Relaxed structures: PbSO3

In PbSO3, every Pb atom was replaced by Ge, Sr or Ba. Each began in the structure of PbSO3, and the atoms and the lattice relaxed within its symmetry.

GeSO3 (P21/m), relaxed in PBEsol (VASP) (doubtful):
{"group": "P2_1/m", "cell": {"a": 4.497, "b": 5.228, "c": 6.64, "beta": 109.5}, "sites": [["Ge", "2e", 0.2688, 0.75, 0.7572], ["O", "2e", 0.323, 0.75, 0.0779], ["O", "4f", 0.0737, 0.518, 0.2979], ["S", "2e", 0.0201, 0.75, 0.1447]]}

GeSO3 (P21/m), relaxed in LDA (SIESTA) (doubtful: it relaxed to a cell whose proportions differ from the given one's by over 8%):
{"group": "P2_1/m", "cell": {"a": 4.249, "b": 5.071, "c": 5.935, "beta": 106.0}, "sites": [["Ge", "2e", 0.4297, 0.25, 0.7363], ["O", "2e", 0.2786, 0.75, 0.8912], ["O", "4f", 0.2141, 0.0105, 0.3225], ["S", "2e", 0.1032, 0.25, 0.154]]}

SrSO3 (P21/m), relaxed in PBEsol (VASP):
{"group": "P2_1/m", "cell": {"a": 4.402, "b": 5.253, "c": 6.265, "beta": 106.03}, "sites": [["O", "2e", 0.2881, 0.75, 0.8771], ["O", "4f", 0.1832, 0.0198, 0.3237], ["S", "2e", 0.0752, 0.25, 0.169], ["Sr", "2e", 0.3412, 0.25, 0.7211]]}

BaSO3 (P21/m), relaxed in PBEsol (VASP):
{"group": "P2_1/m", "cell": {"a": 4.616, "b": 5.456, "c": 6.574, "beta": 106.02}, "sites": [["Ba", "2e", 0.3409, 0.25, 0.7251], ["O", "2e", 0.2702, 0.75, 0.8725], ["O", "4f", 0.1803, 0.0276, 0.3185], ["S", "2e", 0.0765, 0.25, 0.1721]]}

BaSO3 (P21/m), relaxed in LDA (SIESTA):
{"group": "P2_1/m", "cell": {"a": 4.557, "b": 5.356, "c": 6.409, "beta": 105.8}, "sites": [["Ba", "2e", 0.3379, 0.25, 0.7251], ["O", "2e", 0.2766, 0.75, 0.8706], ["O", "4f", 0.1841, 0.0226, 0.3192], ["S", "2e", 0.0763, 0.25, 0.168]]}

BaSO3 (P21/m), held on the lattice of PbSO3, relaxed in PBEsol (VASP):
{"group": "P2_1/m", "cell": {"a": 4.474, "b": 5.319, "c": 6.316, "beta": 105.92}, "sites": [["Ba", "2e", 0.3342, 0.25, 0.7245], ["O", "2e", 0.2786, 0.75, 0.8684], ["O", "4f", 0.1879, 0.0233, 0.3175], ["S", "2e", 0.076, 0.25, 0.167]]}

BaSO3 (P21/m), held on the lattice of PbSO3, relaxed in LDA (SIESTA):
{"group": "P2_1/m", "cell": {"a": 4.428, "b": 5.226, "c": 6.155, "beta": 105.43}, "sites": [["Ba", "2e", 0.3339, 0.25, 0.7239], ["O", "2e", 0.2861, 0.75, 0.8654], ["O", "4f", 0.1883, 0.0186, 0.3171], ["S", "2e", 0.0728, 0.25, 0.1623]]}
